Relaxed structures: BaZrO3

In BaZrO3, one Ba atom in 6 was replaced by Ti or Ce. All runs used one cell of 30 atoms, in which the atoms and the lattice relaxed.

Ti substituting for Ba in BaZrO3 (I4/mcm), 1 in 6, spin-polarized, relaxed in HSE06:
30
Lattice="-5.9374 0.0061 -0.0115 0.0061 -5.8813 0.0282 -2.9409 -2.9985 12.5153" pbc="T T T"
Zr -5.923 -5.767 0.047
O -1.575 -1.307 0.115
O -1.188 -4.113 0.305
Ti -0.82 -2.33 1.881
O -5.811 -6.247 2.085
Ba -3.046 -5.83 2.132
O -2.889 -2.872 2.088
O -1.24 -1.773 3.961
Zr -5.913 -5.944 4.15
O -1.579 -4.674 4.137
O -4.467 -4.444 4.236
Zr -2.972 -3 4.163
O -4.245 -1.418 4.349
Ba -5.914 -2.995 6.181
O -6.054 -5.979 6.256
Ba -2.944 -5.916 6.28
O -2.765 -3.007 6.26
O -4.47 -7.459 8.245
Zr -5.912 -5.944 8.339
O -4.381 -4.51 8.275
Zr -2.945 -2.98 8.342
O -7.436 -7.358 8.471
O -7.353 -4.423 8.482
Ba -2.969 -5.891 10.448
Ba -5.922 -3.006 10.385
O -5.718 -5.992 10.452
O -3.105 -2.918 10.467
O -7.453 -4.533 12.333
O -7.155 -7.575 12.475
Zr -5.976 -5.901 12.513

Ti substituting for Ba in BaZrO3 (I4/mcm), 1 in 6, spin-polarized, relaxed in PBEsol:
30
Lattice="-5.9261 0.0001 -0.0115 0.0001 -5.8474 0.036 -2.9383 -3.0012 12.4778" pbc="T T T"
Zr -5.916 -5.715 0.057
O -1.602 -1.245 0.133
O -1.123 -3.989 0.397
Ti -0.891 -2.278 1.85
O -5.781 -6.285 2.08
Ba -3.088 -5.787 2.129
O -2.906 -2.844 2.088
O -1.184 -1.851 3.903
Zr -5.913 -5.948 4.143
O -1.618 -4.716 4.116
Zr -2.964 -3.01 4.157
O -4.475 -4.44 4.256
O -4.218 -1.419 4.369
O -6.092 -5.981 6.24
Ba -5.895 -3.005 6.164
O -2.711 -3.006 6.245
Ba -2.944 -5.898 6.278
O -4.485 -7.452 8.182
O -4.369 -4.511 8.231
Zr -5.904 -5.933 8.319
Zr -2.94 -2.976 8.321
O -7.443 -7.324 8.487
O -7.338 -4.412 8.5
Ba -5.915 -3.003 10.346
O -5.661 -6.002 10.422
Ba -2.957 -5.868 10.421
O -3.15 -2.88 10.442
O -7.449 -4.502 12.247
O -7.128 -7.557 12.422
Zr -5.967 -5.87 12.471

Ti substituting for Ba in BaZrO3 (I4/mcm), 1 in 6, spin-polarized, relaxed in r2SCAN:
30
Lattice="-5.9568 0.0053 -0.0108 0.0053 -5.8975 0.0287 -2.9525 -3.0081 12.5533" pbc="T T T"
Zr -5.943 -5.779 0.05
O -1.582 -1.306 0.119
O -1.19 -4.114 0.319
Ti -0.842 -2.319 1.887
O -5.831 -6.284 2.092
Ba -3.066 -5.839 2.135
O -2.899 -2.878 2.096
O -1.234 -1.793 3.959
Zr -5.934 -5.963 4.163
O -1.591 -4.697 4.15
Zr -2.984 -3.011 4.177
O -4.484 -4.458 4.254
O -4.255 -1.42 4.365
Ba -5.932 -3.008 6.204
O -6.079 -6.004 6.274
Ba -2.953 -5.935 6.306
O -2.769 -3.014 6.279
O -4.484 -7.48 8.267
O -4.399 -4.522 8.295
Zr -5.931 -5.964 8.366
Zr -2.954 -2.99 8.369
O -7.46 -7.382 8.501
O -7.379 -4.439 8.51
Ba -5.941 -3.016 10.417
O -5.734 -6.012 10.483
Ba -2.975 -5.91 10.484
O -3.121 -2.926 10.499
O -7.478 -4.539 12.367
O -7.182 -7.596 12.506
Zr -5.997 -5.916 12.551
